Relaxed structures: HfTe

In HfTe, every Hf atom was replaced by Ti, Y or Lu. Each began in the structure of HfTe, and the atoms and the lattice relaxed within its symmetry.

HfTe (P-6m2), relaxed in LDA (GPAW):
{"group": "P-6m2", "cell": {"a": 3.661, "c": 3.803}, "sites": [["Hf", "1a", 0, 0, 0], ["Te", "1d", "1/3", "2/3", 0.5]]}

HfTe (P-6m2), relaxed in OFR2 (VASP):
{"group": "P-6m2", "cell": {"a": 3.711, "c": 3.833}, "sites": [["Hf", "1a", 0, 0, 0], ["Te", "1d", "1/3", "2/3", 0.5]]}

HfTe (P-6m2), relaxed in SCAN (VASP):
{"group": "P-6m2", "cell": {"a": 3.711, "c": 3.828}, "sites": [["Hf", "1a", 0, 0, 0], ["Te", "1d", "1/3", "2/3", 0.5]]}

HfTe (P-6m2), relaxed in HISS (our DFT code):
{"group": "P-6m2", "cell": {"a": 3.727, "c": 3.834}, "sites": [["Hf", "1a", 0, 0, 0], ["Te", "1d", "1/3", "2/3", 0.5]]}

TiTe (P-6m2), relaxed in LDA (GPAW):
{"group": "P-6m2", "cell": {"a": 3.573, "c": 3.577}, "sites": [["Te", "1d", "1/3", "2/3", 0.5], ["Ti", "1a", 0, 0, 0]]}

TiTe (P-6m2), relaxed in SCAN (VASP):
{"group": "P-6m2", "cell": {"a": 3.637, "c": 3.631}, "sites": [["Te", "1d", "1/3", "2/3", 0.5], ["Ti", "1a", 0, 0, 0]]}

TiTe (P-6m2), relaxed in HISS (our DFT code):
{"group": "P-6m2", "cell": {"a": 3.623, "c": 3.597}, "sites": [["Te", "1d", "1/3", "2/3", 0.5], ["Ti", "1a", 0, 0, 0]]}

YTe (P-6m2), relaxed in r2SCAN (our DFT code):
{"group": "P-6m2", "cell": {"a": 4.115, "c": 4.041}, "sites": [["Te", "1d", "1/3", "2/3", 0.5], ["Y", "1a", 0, 0, 0]]}

YTe (P-6m2), relaxed in LDA (GPAW):
{"group": "P-6m2", "cell": {"a": 4.001, "c": 3.958}, "sites": [["Te", "1d", "1/3", "2/3", 0.5], ["Y", "1a", 0, 0, 0]]}

YTe (P-6m2), relaxed in OFR2 (VASP):
{"group": "P-6m2", "cell": {"a": 4.063, "c": 4.006}, "sites": [["Te", "1d", "1/3", "2/3", 0.5], ["Y", "1a", 0, 0, 0]]}

YTe (P-6m2), relaxed in SCAN (VASP):
{"group": "P-6m2", "cell": {"a": 4.104, "c": 4.04}, "sites": [["Te", "1d", "1/3", "2/3", 0.5], ["Y", "1a", 0, 0, 0]]}

YTe (P-6m2), relaxed in HSE06 (our DFT code):
{"group": "P-6m2", "cell": {"a": 4.102, "c": 4.018}, "sites": [["Te", "1d", "1/3", "2/3", 0.5], ["Y", "1a", 0, 0, 0]]}

YTe (P-6m2), relaxed in HISS (our DFT code):
{"group": "P-6m2", "cell": {"a": 4.107, "c": 4.015}, "sites": [["Te", "1d", "1/3", "2/3", 0.5], ["Y", "1a", 0, 0, 0]]}

LuTe (P-6m2), relaxed in LDA (GPAW):
{"group": "P-6m2", "cell": {"a": 3.906, "c": 3.888}, "sites": [["Lu", "1a", 0, 0, 0], ["Te", "1d", "1/3", "2/3", 0.5]]}

LuTe (P-6m2), relaxed in SCAN (VASP):
{"group": "P-6m2", "cell": {"a": 3.98, "c": 3.938}, "sites": [["Lu", "1a", 0, 0, 0], ["Te", "1d", "1/3", "2/3", 0.5]]}

LuTe (P-6m2), relaxed in HSE06 (our DFT code):
{"group": "P-6m2", "cell": {"a": 4.021, "c": 3.974}, "sites": [["Lu", "1a", 0, 0, 0], ["Te", "1d", "1/3", "2/3", 0.5]]}

LuTe (P-6m2), relaxed in HISS (our DFT code):
{"group": "P-6m2", "cell": {"a": 4.022, "c": 3.965}, "sites": [["Lu", "1a", 0, 0, 0], ["Te", "1d", "1/3", "2/3", 0.5]]}

LuTe (P-6m2), held on the lattice of HfTe, relaxed in r2SCAN (our DFT code):
{"group": "P-6m2", "cell": {"a": 3.75, "c": 3.85}, "sites": [["Lu", "1a", 0, 0, 0], ["Te", "1d", "1/3", "2/3", 0.5]]}

LuTe (P-6m2), held on the lattice of HfTe, relaxed in PBEsol (our DFT code):
{"group": "P-6m2", "cell": {"a": 3.689, "c": 3.85}, "sites": [["Lu", "1a", 0, 0, 0], ["Te", "1d", "1/3", "2/3", 0.5]]}

LuTe (P-6m2), held on the lattice of HfTe, relaxed in LDA (GPAW):
{"group": "P-6m2", "cell": {"a": 3.661, "c": 3.804}, "sites": [["Lu", "1a", 0, 0, 0], ["Te", "1d", "1/3", "2/3", 0.5]]}

LuTe (P-6m2), held on the lattice of HfTe, relaxed in OFR2 (VASP):
{"group": "P-6m2", "cell": {"a": 3.711, "c": 3.833}, "sites": [["Lu", "1a", 0, 0, 0], ["Te", "1d", "1/3", "2/3", 0.5]]}

LuTe (P-6m2), held on the lattice of HfTe, relaxed in SCAN (VASP):
{"group": "P-6m2", "cell": {"a": 3.711, "c": 3.828}, "sites": [["Lu", "1a", 0, 0, 0], ["Te", "1d", "1/3", "2/3", 0.5]]}

LuTe (P-6m2), held on the lattice of HfTe, relaxed in HSE06 (our DFT code):
{"group": "P-6m2", "cell": {"a": 3.734, "c": 3.845}, "sites": [["Lu", "1a", 0, 0, 0], ["Te", "1d", "1/3", "2/3", 0.5]]}

LuTe (P-6m2), held on the lattice of HfTe, relaxed in HISS (our DFT code):
{"group": "P-6m2", "cell": {"a": 3.728, "c": 3.834}, "sites": [["Lu", "1a", 0, 0, 0], ["Te", "1d", "1/3", "2/3", 0.5]]}
